Relaxed structures: MgCd2HgTe4

One point defect at a time was put into MgCd2HgTe4: Hg-on-Mg antisite; Cd interstitial. The perfect cell has 40 atoms. Its lattice was held, and the atoms relaxed.

MgCd2HgTe4 (I-42m), relaxed in HSE06:
{"group": "I-42m", "cell": {"a": 6.534, "c": 13.098}, "sites": [["Cd", "4d", 0, 0.5, 0.25], ["Hg", "2b", 0, 0, 0.5], ["Mg", "2a", 0, 0, 0], ["Te", "8i", 0.247, 0.247, 0.8761]]}

MgCd2HgTe4 (I-42m), relaxed in r2SCAN+D3(BJ):
{"group": "I-42m", "cell": {"a": 6.49, "c": 13.023}, "sites": [["Cd", "4d", 0, 0.5, 0.25], ["Hg", "2b", 0, 0, 0.5], ["Mg", "2a", 0, 0, 0], ["Te", "8i", 0.2463, 0.2463, 0.8759]]}

A neutral Hg-on-Mg antisite in MgCd2HgTe4 (I-42m), 40-atom cell, relaxed in HSE06:
{"group": "I-4", "cell": {"a": 14.611, "c": 13.098}, "sites": [["Cd", "2c", 0, 0.5, 0.25], ["Cd", "2d", 0, 0.5, 0.75], ["Cd", "8g", 0.0998, 0.2006, 0.2505], ["Cd", "8g", 0.1005, 0.2002, 0.7496], ["Hg", "2a", 0, 0, 0], ["Hg", "2b", 0, 0, 0.5], ["Hg", "8g", 0.0997, 0.6993, 0.9999], ["Mg", "8g", 0.1004, 0.7001, 0.5], ["Te", "8g", 0.0476, 0.3494, 0.6238], ["Te", "8g", 0.0501, 0.8498, 0.8745], ["Te", "8g", 0.0507, 0.8482, 0.3763], ["Te", "8g", 0.0519, 0.3507, 0.124], ["Te", "8g", 0.2487, 0.7495, 0.6236]]}

A neutral Hg-on-Mg antisite in MgCd2HgTe4 (I-42m), 40-atom cell, relaxed in PBEsol:
{"group": "I-4", "cell": {"a": 14.476, "c": 12.987}, "sites": [["Cd", "2c", 0, 0.5, 0.25], ["Cd", "2d", 0, 0.5, 0.75], ["Cd", "8g", 0.0998, 0.2005, 0.2503], ["Cd", "8g", 0.1005, 0.2, 0.7499], ["Hg", "2a", 0, 0, 0], ["Hg", "2b", 0, 0, 0.5], ["Hg", "8g", 0.0997, 0.6994, 0.9997], ["Mg", "8g", 0.1004, 0.7002, 0.5], ["Te", "8g", 0.0481, 0.3494, 0.6248], ["Te", "8g", 0.0501, 0.8498, 0.8742], ["Te", "8g", 0.0505, 0.8487, 0.3754], ["Te", "8g", 0.0514, 0.3506, 0.1247], ["Te", "8g", 0.2491, 0.7497, 0.6244]]}

A neutral Hg-on-Mg antisite in MgCd2HgTe4 (I-42m), 40-atom cell, relaxed in r2SCAN:
{"group": "I-4", "cell": {"a": 14.602, "c": 13.103}, "sites": [["Cd", "2c", 0, 0.5, 0.25], ["Cd", "2d", 0, 0.5, 0.75], ["Cd", "8g", 0.0998, 0.2007, 0.2506], ["Cd", "8g", 0.1007, 0.2002, 0.7496], ["Hg", "2a", 0, 0, 0], ["Hg", "2b", 0, 0, 0.5], ["Hg", "8g", 0.0996, 0.6992, 0.9998], ["Mg", "8g", 0.1005, 0.7002, 0.5], ["Te", "8g", 0.0472, 0.3492, 0.6241], ["Te", "8g", 0.0501, 0.8498, 0.874], ["Te", "8g", 0.0508, 0.8479, 0.376], ["Te", "8g", 0.0523, 0.3508, 0.1242], ["Te", "8g", 0.2485, 0.7494, 0.6237]]}

A neutral Hg-on-Mg antisite in MgCd2HgTe4 (I-42m), 40-atom cell, relaxed in r2SCAN+D3(BJ):
{"group": "I-4", "cell": {"a": 14.513, "c": 13.023}, "sites": [["Cd", "2c", 0, 0.5, 0.25], ["Cd", "2d", 0, 0.5, 0.75], ["Cd", "8g", 0.0998, 0.2007, 0.2506], ["Cd", "8g", 0.1007, 0.2002, 0.7496], ["Hg", "2a", 0, 0, 0], ["Hg", "2b", 0, 0, 0.5], ["Hg", "8g", 0.0995, 0.6992, 0.9998], ["Mg", "8g", 0.1005, 0.7002, 0.5], ["Te", "8g", 0.047, 0.3492, 0.624], ["Te", "8g", 0.0501, 0.8498, 0.8739], ["Te", "8g", 0.0508, 0.8478, 0.3761], ["Te", "8g", 0.0525, 0.3509, 0.1242], ["Te", "8g", 0.2484, 0.7494, 0.6236]]}

A neutral Cd interstitial in MgCd2HgTe4 (I-42m), 40-atom cell, relaxed in HSE06:
41
Lattice="9.8013 -3.2671 -6.5489 -3.2671 -9.8013 -6.5489 -9.8013 3.2671 -6.5489" pbc="T T T"
Cd -0.002 -9.794 -16.393
Cd -3.269 -6.536 -16.386
Te 1.558 -8.071 -14.783
Te -4.933 -8.141 -14.739
Te -1.648 -4.869 -14.748
Mg 0.076 -6.382 -13.192
Mg -6.527 -6.564 -13.076
Hg -3.262 -3.24 -13.068
Hg 3.141 -9.675 -13.032
Te -1.516 -8.068 -11.596
Te -11.483 -4.939 -11.489
Te -4.912 -4.928 -11.499
Te -1.585 -1.595 -11.489
Te -8.1 -8.152 -11.426
Te 4.895 -8.113 -11.398
Te 1.639 -4.955 -11.398
Cd -3.256 -6.518 -9.855
Cd -6.534 -3.267 -9.866
Cd 0.006 -9.799 -9.781
Cd 0.002 -3.265 -9.837
Cd -3.265 -0.007 -9.844
Cd 3.267 -6.534 -9.725
Te -1.619 -4.932 -8.199
Te -4.825 -1.73 -8.234
Te 1.666 -1.66 -8.19
Te 1.65 -8.217 -8.12
Te -4.987 -8.045 -8.061
Te 4.884 -4.852 -8.12
Te -8.081 1.51 -8.061
Mg -3.343 -3.419 -6.643
Hg 0 0 -6.64
Hg -0.006 -6.561 -6.519
Mg 3.26 -3.238 -6.527
Hg -6.408 -0.126 -6.483
Te 1.645 -4.874 -4.95
Te -1.752 -1.733 -5.047
Te 4.833 -1.649 -4.877
Cd -0.011 -3.284 -3.306
Cd -3.273 -0.002 -3.232
Cd 0 0 -3.249
Mg 0 0 -0.06

A neutral Cd interstitial in MgCd2HgTe4 (I-42m), 40-atom cell, relaxed in PBEsol:
41
Lattice="9.7105 -3.2368 -6.4936 -3.2368 -9.7105 -6.4936 -9.7105 3.2368 -6.4936" pbc="T T T"
Cd -0.012 -9.715 -16.254
Cd -3.232 -6.485 -16.242
Te 1.552 -8.01 -14.677
Te -4.877 -8.07 -14.615
Te -1.638 -4.812 -14.642
Mg 0.093 -6.303 -13.102
Mg -6.474 -6.504 -12.97
Hg -3.235 -3.219 -12.951
Hg 3.104 -9.573 -12.907
Te -1.488 -7.992 -11.5
Te -11.37 -4.892 -11.383
Te -4.864 -4.889 -11.389
Te -1.577 -1.582 -11.383
Te -8.032 -8.086 -11.318
Te 4.846 -8.045 -11.283
Te 1.628 -4.903 -11.283
Cd -3.219 -6.483 -9.78
Cd -6.474 -3.237 -9.792
Cd -3.224 0.004 -9.76
Cd -0.018 -9.708 -9.699
Cd -0.005 -3.226 -9.749
Cd 3.237 -6.474 -9.627
Te -4.789 -1.7 -8.183
Te 1.619 -8.138 -8.063
Te -1.599 -4.899 -8.148
Te 4.854 -4.809 -8.063
Te 1.64 -1.64 -8.122
Te -4.937 -7.965 -8.002
Te -8.01 1.491 -8.002
Mg -3.33 -3.407 -6.608
Hg -0.002 -6.491 -6.457
Mg 3.237 -3.206 -6.477
Hg 0 0 -6.547
Hg -6.341 -0.138 -6.413
Te -1.749 -1.718 -5.007
Te 1.627 -4.822 -4.896
Te 4.795 -1.624 -4.824
Cd -0.018 -3.228 -3.287
Cd -3.219 -0.003 -3.205
Cd 0 0 -3.233
Mg 0 0 -0.061

A neutral Cd interstitial in MgCd2HgTe4 (I-42m), 40-atom cell, relaxed in r2SCAN:
41
Lattice="9.795 -3.265 -6.5513 -3.265 -9.795 -6.5513 -9.795 3.265 -6.5513" pbc="T T T"
Cd -0.001 -9.787 -16.399
Cd -3.265 -6.528 -16.388
Te 1.545 -8.055 -14.796
Te -4.94 -8.127 -14.749
Te -1.645 -4.872 -14.745
Mg 0.073 -6.382 -13.187
Hg 3.153 -9.669 -13.058
Mg -6.526 -6.562 -13.075
Hg -3.263 -3.235 -13.065
Te -1.515 -8.069 -11.587
Te -11.482 -4.939 -11.484
Te -4.915 -4.93 -11.499
Te -1.578 -1.591 -11.484
Te -8.1 -8.142 -11.43
Te 4.901 -8.101 -11.396
Te 1.629 -4.959 -11.396
Cd -3.245 -6.502 -9.86
Cd -6.53 -3.265 -9.868
Cd 0.02 -9.793 -9.788
Cd 0 -3.267 -9.837
Cd -3.264 -0.008 -9.848
Cd 3.265 -6.53 -9.727
Te -1.62 -4.923 -8.194
Te -4.81 -1.74 -8.244
Te 1.675 -1.668 -8.198
Te 1.655 -8.216 -8.122
Te -4.959 -8.061 -8.085
Te 4.875 -4.844 -8.122
Te -8.101 1.531 -8.085
Hg 0 0 -6.663
Mg -3.338 -3.413 -6.635
Hg -0.002 -6.56 -6.514
Mg 3.261 -3.233 -6.524
Hg -6.418 -0.126 -6.507
Te -1.75 -1.726 -5.036
Te 1.65 -4.865 -4.947
Te 4.835 -1.653 -4.879
Cd -0.02 -3.293 -3.309
Cd 0 0 -3.263
Cd -3.285 -0.002 -3.237
Mg 0 0 -0.047

A neutral Cd interstitial in MgCd2HgTe4 (I-42m), 40-atom cell, relaxed in r2SCAN+D3(BJ):
41
Lattice="9.7354 -3.2451 -6.5116 -3.2451 -9.7354 -6.5116 -9.7354 3.2451 -6.5116" pbc="T T T"
Cd -0.008 -9.736 -16.306
Cd -3.243 -6.495 -16.293
Te -4.905 -8.079 -14.656
Te 1.528 -8.003 -14.714
Te -1.638 -4.834 -14.668
Mg 0.075 -6.325 -13.119
Hg 3.103 -9.589 -12.958
Mg -6.488 -6.525 -13.003
Hg -3.243 -3.22 -12.98
Te -1.495 -8.008 -11.531
Te -8.04 -8.097 -11.356
Te -11.417 -4.916 -11.425
Te -4.887 -4.908 -11.43
Te -1.564 -1.574 -11.425
Te 4.867 -8.05 -11.324
Te 1.623 -4.93 -11.324
Cd -3.233 -6.485 -9.798
Cd -6.49 -3.245 -9.816
Cd -0.002 -3.241 -9.781
Cd -3.237 0 -9.794
Cd -0.007 -9.731 -9.723
Cd 3.245 -6.49 -9.654
Te -1.607 -4.902 -8.157
Te -4.773 -1.732 -8.202
Te 1.638 -8.17 -8.072
Te 4.853 -4.811 -8.072
Te 1.66 -1.656 -8.145
Te -4.952 -7.987 -8.012
Te -8.028 1.497 -8.012
Mg -3.32 -3.411 -6.608
Hg 0 0 -6.597
Hg -0.002 -6.515 -6.469
Mg 3.243 -3.211 -6.491
Hg -6.348 -0.147 -6.447
Te -1.75 -1.728 -5.02
Te 1.642 -4.827 -4.919
Te 4.795 -1.638 -4.844
Cd -0.012 -3.25 -3.287
Cd -3.238 -0.004 -3.211
Cd 0 0 -3.233
Mg 0 0 -0.075
